Relaxed structures: SrTeO4

Films of SrTeO4 were cut with (001) or (100) faces. Each has the bulk's composition, and bare surfaces. The in-plane lattice was held at the bulk's, and all atoms relaxed.

SrTeO4 (Pbcn), relaxed in HSE06:
{"group": "Pbcn", "cell": {"a": 5.604, "b": 13.134, "c": 5.024}, "sites": [["O", "8d", 0.1855, 0.4577, 0.5719], ["O", "8d", 0.2122, 0.3342, 0.1303], ["Sr", "4c", 0, 0.167, 0.25], ["Te", "4c", 0, 0.4309, 0.25]]}

SrTeO4 (Pbcn), relaxed in PBEsol:
{"group": "Pbcn", "cell": {"a": 5.577, "b": 13.115, "c": 5.04}, "sites": [["O", "8d", 0.1905, 0.4574, 0.5725], ["O", "8d", 0.2155, 0.3318, 0.1301], ["Sr", "4c", 0, 0.1668, 0.25], ["Te", "4c", 0, 0.4297, 0.25]]}

SrTeO4 (Pbcn), relaxed in r2SCAN:
{"group": "Pbcn", "cell": {"a": 5.601, "b": 13.15, "c": 5.029}, "sites": [["O", "8d", 0.1875, 0.4577, 0.5724], ["O", "8d", 0.2142, 0.3333, 0.1314], ["Sr", "4c", 0, 0.1664, 0.25], ["Te", "4c", 0, 0.4302, 0.25]]}

SrTeO4 (Pbcn), relaxed in r2SCAN+D3(BJ)-ATM:
{"group": "Pbcn", "cell": {"a": 5.572, "b": 13.123, "c": 5.017}, "sites": [["O", "8d", 0.1883, 0.4578, 0.5726], ["O", "8d", 0.2155, 0.333, 0.1321], ["Sr", "4c", 0, 0.1664, 0.25], ["Te", "4c", 0, 0.43, 0.25]]}

The (001) surface of SrTeO4 (Pbcn), 7.6 Å film, relaxed in HSE06:
36
Lattice="5.6037 0 0 0 13.1339 0 0 0 19.8293" pbc="T T F"
O 4.084 6.33 6.469
O 4.321 12.897 6.469
O 1.877 1.92 7.437
O 0.925 8.487 7.437
Te 3.403 0.917 7.515
Te 5.003 7.484 7.515
O 4.461 2.423 7.605
O 3.945 8.99 7.605
Sr 2.826 4.381 7.71
Sr 5.58 10.947 7.71
O 0.581 5.871 8.102
O 2.22 12.438 8.102
O 4.012 0.466 9.315
O 4.393 7.033 9.315
O 4.242 4.342 9.75
O 4.163 10.909 9.75
Sr 0 2.241 9.915
Te 0 5.593 9.915
Sr 2.802 8.808 9.915
Te 2.802 12.16 9.915
O 1.361 4.342 10.08
O 1.441 10.909 10.08
O 1.591 0.466 10.515
O 1.21 7.033 10.515
O 5.022 5.871 11.727
O 3.383 12.438 11.727
Sr 2.778 4.381 12.12
Sr 0.024 10.947 12.12
O 1.143 2.423 12.224
O 1.659 8.99 12.224
Te 2.201 0.917 12.315
Te 0.601 7.484 12.315
O 3.727 1.92 12.393
O 4.679 8.487 12.393
O 1.52 6.33 13.36
O 1.282 12.897 13.36

The (001) surface of SrTeO4 (Pbcn), 7.6 Å film, relaxed in PBEsol:
36
Lattice="5.5768 0 0 0 13.1147 0 0 0 19.8293" pbc="T T F"
O 4.029 6.327 6.457
O 4.336 12.884 6.457
Te 3.39 0.928 7.506
O 1.841 1.94 7.47
Te 4.975 7.485 7.506
O 0.948 8.497 7.47
O 4.453 2.453 7.612
O 3.912 9.011 7.612
Sr 2.808 4.385 7.744
Sr 5.557 10.942 7.744
O 0.586 5.838 8.077
O 2.203 12.395 8.077
O 4.027 0.45 9.322
O 4.338 7.007 9.322
O 4.198 4.302 9.781
O 4.167 10.859 9.781
Sr 0 2.232 9.915
Te 0 5.57 9.915
Sr 2.788 8.789 9.915
Te 2.788 12.127 9.915
O 1.379 4.302 10.048
O 1.409 10.859 10.048
O 1.55 0.45 10.507
O 1.239 7.007 10.507
O 4.991 5.838 11.752
O 3.374 12.395 11.752
Sr 2.768 4.385 12.085
Sr 0.02 10.942 12.085
O 1.123 2.453 12.217
O 1.665 9.011 12.217
Te 2.187 0.928 12.323
Te 0.602 7.485 12.323
O 3.736 1.94 12.359
O 4.629 8.497 12.359
O 1.548 6.327 13.372
O 1.241 12.884 13.372

The (001) surface of SrTeO4 (Pbcn), 7.6 Å film, relaxed in r2SCAN:
36
Lattice="5.6005 0 0 0 13.1504 0 0 0 19.8293" pbc="T T F"
O 4.086 6.357 6.459
O 4.314 12.932 6.459
Te 3.382 0.929 7.518
O 1.834 1.929 7.529
Te 5.019 7.504 7.518
O 0.966 8.504 7.529
O 4.44 2.445 7.596
O 3.961 9.02 7.596
Sr 2.811 4.408 7.73
Sr 5.59 10.983 7.73
O 0.588 5.857 8.091
O 2.212 12.433 8.091
O 4.025 0.446 9.314
O 4.376 7.021 9.314
O 4.23 4.328 9.764
O 4.171 10.904 9.764
Sr 0 2.229 9.915
Te 0 5.583 9.915
Sr 2.8 8.805 9.915
Te 2.8 12.158 9.915
O 1.371 4.328 10.066
O 1.43 10.904 10.066
O 1.576 0.446 10.515
O 1.225 7.021 10.515
O 5.012 5.857 11.739
O 3.389 12.433 11.739
Sr 2.79 4.408 12.099
Sr 0.011 10.983 12.099
O 1.161 2.445 12.233
O 1.64 9.02 12.233
Te 2.219 0.929 12.311
O 3.766 1.929 12.3
Te 0.582 7.504 12.311
O 4.634 8.504 12.3
O 1.514 6.357 13.37
O 1.286 12.932 13.37

The (001) surface of SrTeO4 (Pbcn), 7.6 Å film, relaxed in r2SCAN+D3(BJ)-ATM:
36
Lattice="5.5725 0 0 0 13.1226 0 0 0 19.8293" pbc="T T F"
O 4.069 6.346 6.455
O 4.29 12.907 6.455
Te 3.362 0.929 7.521
O 1.813 1.926 7.549
Te 4.997 7.49 7.521
O 0.973 8.487 7.549
O 4.419 2.444 7.594
O 3.94 9.006 7.594
Sr 2.792 4.401 7.731
Sr 5.566 10.962 7.731
O 0.589 5.841 8.092
O 2.197 12.403 8.092
O 4.01 0.442 9.313
O 4.349 7.003 9.313
O 4.203 4.315 9.765
O 4.156 10.877 9.765
Sr 0 2.225 9.915
Te 0 5.568 9.915
Sr 2.786 8.786 9.915
Te 2.786 12.129 9.915
O 1.37 4.315 10.065
O 1.416 10.877 10.065
O 1.563 0.442 10.517
O 1.224 7.003 10.517
O 4.983 5.841 11.738
O 3.376 12.403 11.738
Sr 2.78 4.401 12.098
Sr 0.006 10.962 12.098
O 1.154 2.444 12.236
O 1.633 9.006 12.236
Te 2.211 0.929 12.309
O 3.759 1.926 12.28
Te 0.576 7.49 12.309
O 4.599 8.487 12.28
O 1.504 6.346 13.374
O 1.282 12.907 13.374

The (100) surface of SrTeO4 (Pbcn), 8.4 Å film, relaxed in HSE06:
36
Lattice="13.1339 0 0 0 5.0249 0 0 0 20.9805" pbc="T T F"
O 7.127 0.425 6.627
O 4.274 0.729 6.598
O 6.007 2.937 6.627
O 8.86 3.242 6.598
Te 5.69 1.315 7.608
Te 7.444 3.827 7.608
Sr 2.475 1.333 7.935
Sr 10.659 3.845 7.935
O 7.109 2.238 8.717
O 6.024 4.75 8.717
O 4.464 1.918 8.927
O 8.669 4.43 8.927
O 10.974 1.789 9.241
O 2.16 4.302 9.241
O 0.562 2.14 9.461
O 12.572 4.652 9.461
Sr 8.475 1.256 10.49
Te 12.218 1.256 10.49
Te 0.916 3.769 10.49
Sr 4.659 3.769 10.49
O 0.562 0.373 11.519
O 12.572 2.885 11.519
O 10.974 0.723 11.739
O 2.16 3.236 11.739
O 4.464 0.595 12.053
O 8.669 3.107 12.053
O 7.109 0.275 12.263
O 6.024 2.787 12.263
Sr 2.475 1.18 13.045
Sr 10.659 3.692 13.045
Te 5.69 1.197 13.373
Te 7.444 3.71 13.373
O 4.274 1.783 14.383
O 7.127 2.088 14.354
O 8.86 4.295 14.383
O 6.007 4.6 14.354

The (100) surface of SrTeO4 (Pbcn), 8.4 Å film, relaxed in PBEsol:
36
Lattice="13.1147 0 0 0 5.0402 0 0 0 20.9805" pbc="T T F"
O 7.132 0.444 6.611
O 4.245 0.732 6.589
O 5.983 2.964 6.611
O 8.87 3.252 6.589
Te 5.669 1.328 7.613
Te 7.445 3.848 7.613
Sr 2.463 1.326 7.95
Sr 10.652 3.846 7.95
O 7.096 2.255 8.75
O 6.018 4.775 8.75
O 4.428 1.926 8.953
O 8.686 4.446 8.953
O 10.92 1.785 9.227
O 2.195 4.305 9.227
O 0.562 2.143 9.436
O 12.552 4.663 9.436
Sr 8.465 1.26 10.49
Te 12.181 1.26 10.49
Te 0.934 3.78 10.49
Sr 4.649 3.78 10.49
O 0.562 0.378 11.544
O 12.552 2.898 11.544
O 10.92 0.735 11.754
O 2.195 3.255 11.754
O 4.428 0.594 12.028
O 8.686 3.114 12.028
O 7.096 0.265 12.231
O 6.018 2.785 12.231
Sr 2.463 1.194 13.03
Sr 10.652 3.714 13.03
Te 5.669 1.193 13.367
Te 7.445 3.713 13.367
O 4.245 1.788 14.391
O 7.132 2.076 14.369
O 8.87 4.309 14.391
O 5.983 4.596 14.369

The (100) surface of SrTeO4 (Pbcn), 8.4 Å film, relaxed in r2SCAN:
36
Lattice="13.1504 0 0 0 5.0293 0 0 0 20.9805" pbc="T T F"
O 7.145 0.414 6.62
O 4.274 0.705 6.593
O 6.005 2.929 6.62
O 8.877 3.219 6.593
Te 5.691 1.299 7.61
Te 7.459 3.813 7.61
Sr 2.467 1.349 7.927
Sr 10.683 3.863 7.927
O 7.115 2.224 8.731
O 6.035 4.739 8.731
O 4.459 1.901 8.94
O 8.691 4.415 8.94
O 10.973 1.783 9.23
O 2.178 4.298 9.23
O 0.562 2.138 9.451
O 12.589 4.653 9.451
Sr 8.5 1.257 10.49
Te 12.222 1.257 10.49
Te 0.928 3.772 10.49
Sr 4.651 3.772 10.49
O 0.562 0.377 11.53
O 12.589 2.891 11.53
O 10.973 0.731 11.751
O 2.178 3.246 11.751
O 4.459 0.614 12.041
O 8.691 3.128 12.041
O 7.115 0.29 12.25
O 6.035 2.805 12.25
Sr 2.467 1.166 13.054
Sr 10.683 3.681 13.054
Te 5.691 1.216 13.37
Te 7.459 3.731 13.37
O 4.274 1.81 14.388
O 7.145 2.101 14.361
O 8.877 4.325 14.388
O 6.005 4.615 14.361

The (100) surface of SrTeO4 (Pbcn), 8.4 Å film, relaxed in r2SCAN+D3(BJ)-ATM:
36
Lattice="13.1226 0 0 0 5.0174 0 0 0 20.9805" pbc="T T F"
O 7.133 0.406 6.632
O 4.262 0.688 6.604
O 5.989 2.915 6.632
O 8.86 3.196 6.604
Te 5.677 1.286 7.622
Te 7.446 3.795 7.622
Sr 2.457 1.35 7.926
Sr 10.665 3.858 7.926
O 7.098 2.21 8.742
O 6.025 4.719 8.742
O 4.444 1.887 8.95
O 8.679 4.396 8.95
O 10.946 1.778 9.228
O 2.177 4.286 9.228
O 0.56 2.131 9.451
O 12.563 4.64 9.451
Sr 8.492 1.254 10.49
Te 12.193 1.254 10.49
Te 0.929 3.763 10.49
Sr 4.631 3.763 10.49
O 0.56 0.377 11.53
O 12.563 2.886 11.53
O 10.946 0.731 11.752
O 2.177 3.24 11.752
O 4.444 0.622 12.031
O 8.679 3.13 12.031
O 7.098 0.298 12.238
O 6.025 2.807 12.238
Sr 2.457 1.159 13.054
Sr 10.665 3.668 13.054
Te 5.677 1.223 13.358
Te 7.446 3.731 13.358
O 7.133 2.103 14.349
O 5.989 4.611 14.349
O 4.262 1.821 14.377
O 8.86 4.33 14.377
